Relaxed structures: MgAuP

Hydrostatic pressure was applied to MgAuP. The atoms and the lattice relaxed at each pressure.

MgAuP (P63/mmc), unstable to distortion according to a learned potential, relaxed in vdW-DF2 (VASP):
{"group": "P6_3/mmc", "cell": {"a": 4.33, "c": 7.557}, "sites": [["Au", "2c", "1/3", "2/3", 0.25], ["Mg", "2a", 0, 0, 0], ["P", "2d", "1/3", "2/3", 0.75]]}

MgAuP (P63/mmc), at 4 GPa, relaxed in r2SCAN (VASP):
{"group": "P6_3/mmc", "cell": {"a": 4.136, "c": 7.026}, "sites": [["Au", "2c", "1/3", "2/3", 0.25], ["Mg", "2a", 0, 0, 0], ["P", "2d", "1/3", "2/3", 0.75]]}

MgAuP (P63/mmc), at 4 GPa, relaxed in PBEsol (Quantum ESPRESSO):
{"group": "P6_3/mmc", "cell": {"a": 4.129, "c": 6.953}, "sites": [["Au", "2c", "1/3", "2/3", 0.25], ["Mg", "2a", 0, 0, 0], ["P", "2d", "1/3", "2/3", 0.75]]}

MgAuP (P63/mmc), at 4 GPa, relaxed in vdW-DF2 (VASP):
{"group": "P6_3/mmc", "cell": {"a": 4.283, "c": 7.226}, "sites": [["Au", "2c", "1/3", "2/3", 0.25], ["Mg", "2a", 0, 0, 0], ["P", "2d", "1/3", "2/3", 0.75]]}

MgAuP (P63/mmc), at 8 GPa, relaxed in r2SCAN (VASP):
{"group": "P6_3/mmc", "cell": {"a": 4.111, "c": 6.84}, "sites": [["Au", "2c", "1/3", "2/3", 0.25], ["Mg", "2a", 0, 0, 0], ["P", "2d", "1/3", "2/3", 0.75]]}

MgAuP (P63/mmc), at 8 GPa, relaxed in PBEsol (Quantum ESPRESSO):
{"group": "P6_3/mmc", "cell": {"a": 4.113, "c": 6.721}, "sites": [["Au", "2c", "1/3", "2/3", 0.25], ["Mg", "2a", 0, 0, 0], ["P", "2d", "1/3", "2/3", 0.75]]}

MgAuP (P63/mmc), at 8 GPa, relaxed in vdW-DF2 (VASP):
{"group": "P6_3/mmc", "cell": {"a": 4.245, "c": 6.991}, "sites": [["Au", "2c", "1/3", "2/3", 0.25], ["Mg", "2a", 0, 0, 0], ["P", "2d", "1/3", "2/3", 0.75]]}

MgAuP (P63/mmc), at 12 GPa, relaxed in r2SCAN (VASP):
{"group": "P6_3/mmc", "cell": {"a": 4.088, "c": 6.689}, "sites": [["Au", "2c", "1/3", "2/3", 0.25], ["Mg", "2a", 0, 0, 0], ["P", "2d", "1/3", "2/3", 0.75]]}

MgAuP (P63/mmc), at 12 GPa, relaxed in PBEsol (Quantum ESPRESSO):
{"group": "P6_3/mmc", "cell": {"a": 4.092, "c": 6.563}, "sites": [["Au", "2c", "1/3", "2/3", 0.25], ["Mg", "2a", 0, 0, 0], ["P", "2d", "1/3", "2/3", 0.75]]}

MgAuP (P63/mmc), at 12 GPa, relaxed in vdW-DF2 (VASP):
{"group": "P6_3/mmc", "cell": {"a": 4.21, "c": 6.815}, "sites": [["Au", "2c", "1/3", "2/3", 0.25], ["Mg", "2a", 0, 0, 0], ["P", "2d", "1/3", "2/3", 0.75]]}
